Crystal record: KFeF4 (Cmcm)

The starting structure is Materials Project mp-558155.

VASP relaxed the atoms and the lattice in PBE+U, with PBE PAW potentials (F, K_sv, Fe_pv), a 520 eV cutoff, Gaussian smearing of 0.05 eV, U = 5.3 eV on Fe d and 4×3×3 k-points along the computed cell's own vectors. r2SCAN was run once at that geometry, with no U, from the same starting spins. The spins are collinear and spin–orbit coupling is left out, so no moment has an orbital part. An atom's moment is the part within a sphere round it, so the atoms' moments needn't add up to the cell's. In a test, such moments on V to Ni lay typically 0.2 to 0.4 μB from measured ordered moments. In a test, a search of spin orders like the one below ended with antiparallel spins for three in four known antiferromagnets, and with parallel ones for seven in eight ferromagnets.

Computing times, on virtual CPUs of a shared server
Method | k-points | Work | Runs | Total CPU time
PBE+U (VASP) | 4×3×3 | 1 cell of 24 atoms, relaxed | 8 | 5.1 h
r2SCAN (VASP) | 4×3×3 | 1 cell of 24 atoms, fixed geometry | 1 | 1.7 h
A total includes any relaxation, mostly from another method's geometry, and further runs for band edges, spin states, other properties or references, whose cells and meshes can differ.

The PBE+U formation energy is against the pure elements, each relaxed by the same method but with no U on Fe. It includes the fitted corrections of Wang et al. (2021) that the Materials Project uses: −0.462 eV for each F and −2.256 eV for each Fe. In a test on known compounds, such values lay typically 0.05 eV per atom from measured enthalpies, and over 0.18 in one case of ten. It doesn't show whether the crystal is stable against other compounds.

The crystal is orthorhombic (Cmcm). Its 24-atom cell in POSCAR format:
KFeF4
1.0
-1.9912 6.2282 0
0 0 -7.7552
-7.9647 0 0
F K Fe
16 4 4
Direct
0.2992 0.9504 0.9252
0.7008 0.0496 0.5748
0.7008 0.4504 0.5748
0.2992 0.5496 0.9252
0 0.5 0.75
0 0 0.75
0.9263 0.75 0.5184
0.0737 0.25 0.9816
0.2992 0.9504 0.4252
0.7008 0.0496 0.0748
0.7008 0.4504 0.0748
0.2992 0.5496 0.4252
0 0.5 0.25
0 0 0.25
0.9263 0.75 0.0184
0.0737 0.25 0.4816
0.4592 0.75 0.6352
0.5408 0.25 0.8648
0.4592 0.75 0.1352
0.5408 0.25 0.3648
0 0.5 0
0 0 0
0 0.5 0.5
0 0 0.5

Spin moments in μB, in the same order of atoms:
PBE+U: −0.10 0.10 −0.10 0.10 0.00 0.00 0.00 0.00 0.10 −0.10 0.10 −0.10 0.00 0.00 0.00 0.00 0.00 0.00 0.00 0.00 4.41 −4.41 −4.41 4.41
r2SCAN: −0.12 0.12 −0.12 0.12 0.00 0.00 0.00 0.00 0.12 −0.12 0.12 −0.12 0.00 0.00 0.00 0.00 0.00 0.00 0.00 0.00 4.25 −4.25 −4.25 4.25

Property | Method and value
Net spin moment of the 24-atom cell | PBE+U gives 0.00 μB, r2SCAN gives 0.00 μB
Formation energy | PBE+U gives −2.874 eV/atom
Volume | PBE+U gives 16.03 Å³ per atom

In PBE+U the state given has antiparallel spins that cancel, and a gap at the computed k-points. Its spins started with sizes of 5 μB on Fe. The cell was doubled to hold this order. The crystal was first relaxed from a start with parallel spins, and two other patterns of signs were then tried at that geometry. The lower lay 76 meV per atom of Fe below the first state, so it was relaxed in its turn and is the one given. The first had parallel spins, with a net moment of 20.00 μB for this cell. An order that wasn't tried may lie lower. The relaxation kept the symmetry of the atoms and their starting spins. Any distortions of under 0.02 Å were then averaged out.